Relaxed structures: La3Se2S

One point defect at a time was put into La3Se2S: S vacancy; La vacancy (next to 3 S and 3 Se); Kr interstitial. The perfect cell has 24 atoms. Its lattice was held, and the atoms relaxed.

A neutral S vacancy in La3Se2S (P-3m1), 24-atom cell, relaxed in r2SCAN (VASP):
{"group": "P-3m1", "cell": {"a": 8.514, "c": 10.475}, "sites": [["La", "1a", 0, 0, 0], ["La", "2d", "1/3", "2/3", 0.6535], ["La", "3e", 0, 0.5, 0], ["La", "6i", 0.1697, 0.3394, 0.3429], ["S", "3f", 0, 0.5, 0.5], ["Se", "2d", "1/3", "2/3", 0.1708], ["Se", "6i", 0.1663, 0.3326, 0.8287]]}

A neutral S vacancy in La3Se2S (P-3m1), 24-atom cell, relaxed in PBEsol (VASP):
{"group": "P-3m1", "cell": {"a": 8.395, "c": 10.337}, "sites": [["La", "1a", 0, 0, 0], ["La", "2d", "1/3", "2/3", 0.6539], ["La", "3e", 0, 0.5, 0], ["La", "6i", 0.1698, 0.3397, 0.3426], ["S", "3f", 0, 0.5, 0.5], ["Se", "2d", "1/3", "2/3", 0.1715], ["Se", "6i", 0.1662, 0.3324, 0.8283]]}

A neutral La vacancy (next to 3 S and 3 Se) in La3Se2S (P-3m1), 24-atom cell, relaxed in r2SCAN (VASP):
{"group": "P3m1", "cell": {"a": 8.514, "c": 10.475}, "sites": [["La", "1b", "1/3", "2/3", 0.9983], ["La", "1c", "2/3", "1/3", 0.6639], ["La", "3d", 0.1667, 0.3335, 0.6531], ["La", "3d", 0.3334, 0.1667, 0.0005], ["La", "3d", 0.5003, 0.0005, 0.3433], ["S", "1b", "1/3", "2/3", 0.4974], ["S", "3d", 0.3412, 0.1706, 0.5023], ["Se", "1a", 0, 0, 0.8274], ["Se", "1c", "2/3", "1/3", 0.1712], ["Se", "3d", 0.0023, 0.5011, 0.8293], ["Se", "3d", 0.1668, 0.3337, 0.1706]]}

A neutral La vacancy (next to 3 S and 3 Se) in La3Se2S (P-3m1), 24-atom cell, relaxed in PBEsol (VASP):
{"group": "P3m1", "cell": {"a": 8.395, "c": 10.337}, "sites": [["La", "1b", "1/3", "2/3", 0.9998], ["La", "1c", "2/3", "1/3", 0.6629], ["La", "3d", 0.1667, 0.3335, 0.6531], ["La", "3d", 0.3332, 0.1666, 0.0002], ["La", "3d", 0.5002, 0.0004, 0.3432], ["S", "1b", "1/3", "2/3", 0.4975], ["S", "3d", 0.3395, 0.1698, 0.5014], ["Se", "1a", 0, 0, 0.8271], ["Se", "1c", "2/3", "1/3", 0.171], ["Se", "3d", 0.0026, 0.5013, 0.8291], ["Se", "3d", 0.1654, 0.3308, 0.172]]}

A neutral Kr interstitial in La3Se2S (P-3m1), 24-atom cell, relaxed in r2SCAN (VASP):
{"group": "P3m1", "cell": {"a": 8.514, "c": 10.475}, "sites": [["Kr", "1a", 0, 0, 0.089], ["La", "1a", 0, 0, 0.3651], ["La", "1b", "1/3", "2/3", 0.9902], ["La", "1c", "2/3", "1/3", 0.6596], ["La", "3d", 0.1679, 0.3358, 0.652], ["La", "3d", 0.3664, 0.1832, 0.9889], ["La", "3d", 0.5017, 0.0033, 0.3518], ["S", "1b", "1/3", "2/3", 0.5004], ["S", "3d", 0.334, 0.167, 0.5038], ["Se", "1a", 0, 0, 0.8078], ["Se", "1c", "2/3", "1/3", 0.1793], ["Se", "3d", 0.0059, 0.5029, 0.8212], ["Se", "3d", 0.1864, 0.3727, 0.1803]]}

A neutral Kr interstitial in La3Se2S (P-3m1), 24-atom cell, relaxed in PBEsol (VASP):
{"group": "P3m1", "cell": {"a": 8.395, "c": 10.337}, "sites": [["Kr", "1a", 0, 0, 0.0915], ["La", "1a", 0, 0, 0.3656], ["La", "1b", "1/3", "2/3", 0.9881], ["La", "1c", "2/3", "1/3", 0.6574], ["La", "3d", 0.1679, 0.3358, 0.6525], ["La", "3d", 0.3619, 0.1809, 0.9896], ["La", "3d", 0.5019, 0.0037, 0.3516], ["S", "1b", "1/3", "2/3", 0.4999], ["S", "3d", 0.334, 0.167, 0.5041], ["Se", "1a", 0, 0, 0.8104], ["Se", "1c", "2/3", "1/3", 0.1779], ["Se", "3d", 0.0033, 0.5017, 0.8211], ["Se", "3d", 0.1865, 0.373, 0.1793]]}
